Relaxed structures: ScTaMo4

The amount of W in ScTaMo4 was varied, by putting it in place of one Mo atom in cells of 24 and 6 atoms. In each cell the atoms and the lattice relaxed.

W substituting for Mo in ScTaMo4 (F-43m), 6.25% W, relaxed in PBE (VASP):
{"group": "R3m", "cell": {"a": 10.603, "c": 13.022}, "sites": [["Mo", "9b", 0.0835, 0.167, 0.7922], ["Mo", "9b", 0.1667, 0.3334, 0.9583], ["Mo", "9b", 0.1669, 0.0835, 0.4578], ["Mo", "18c", 0.0836, 0.4168, 0.7917], ["Sc", "3a", 0, 0, 0.0002], ["Sc", "9b", 0.1669, 0.3338, 0.3333], ["Ta", "3a", 0, 0, 0.2498], ["Ta", "9b", 0.0017, 0.5008, 0.2501], ["W", "3a", 0, 0, 0.6248]]}

W substituting for Mo in ScTaMo4 (F-43m), 25% W, relaxed in PBE (VASP):
6
Lattice="-0.0245 3.7695 3.7695 -3.7695 3.7695 0.0245 -3.7695 0.0245 3.7695" pbc="T T T"
Sc -0.001 0.001 0.001
Ta -1.891 1.891 1.891
Mo -4.715 2.843 2.843
Mo -2.843 4.715 2.843
Mo -2.843 2.843 4.715
W -4.726 4.726 4.726
